Computed properties of TiRu6Ge3Si3 (P3m1)

This crystal was derived from TiCo6Ge3Si3 (P3m1; itself made from TiCo6Ge6 by substitution) by replacing Co by Ru.

How was it computed?
The DFT code relaxed the cell in PBE, with the DFT code's soft PAW datasets, plane waves to 420 eV, Gaussian smearing of 0.1 eV. A copy was also relaxed with the machine-learned potential MACE-MPA-0.

Computing times, on virtual CPUs of a shared Intel Xeon (Granite Rapids) server
Method | k-points | One run
PBE | 8×8×4 | 78 s on 8 CPUs
MACE-MPA-0 | n/a | under 1 s on 1 CPU
One run is the wall time to compute the 13-atom cell from scratch, at fixed geometry with those k-points, plus any analysis of its bands, orbitals and charges, which differs between methods.

A machine-learned potential finds that this structure, once disturbed, distorts and gains at least 113 meV per atom. The density of states is a broadened average over interpolated bands, and can be 20% or more from the value at the Fermi level itself. Bulk TiRu6Ge3Si3 was computed with parallel spins. At its relaxed geometry under PBE, the lower of two antiparallel starts ends within 15 meV per magnetic atom, so the true order is left open.

Where are the atoms?
Trigonal, P3m1 (No. 156), with a = 5.403 Å, c = 7.699 Å
Si 1c (2/3, 1/3, 0.002), 1c (2/3, 1/3, 0.502), 1a (0, 0, 0.331)
Ti 1a (0, 0, 0.997)
Ru 3d (0.5021, 0.0042, 0.754), 3d (0.5020, 0.0041, 0.250)
Ge 1b (1/3, 2/3, 0.002), 1b (1/3, 2/3, 0.502), 1a (0, 0, 0.653)

What does the calculation predict?
Method | Formation energy (eV/atom) | Spin moment per atom (μB) | Volume per atom (Å³) | Density of states within 0.4 eV of E_F (states/eV per atom)
PBE | −0.240 | 0.09 | 14.97 | 0.86
MACE-MPA-0 | −0.281 | n/a | 14.94 | n/a

It has no band gap in PBE, and the states at the Fermi level are mainly Ru d.

What is known of its stability?
At 0 K, MACE-MPA-0 finds it unstable, with imaginary vibration at the zone centre (down to 129i cm⁻¹).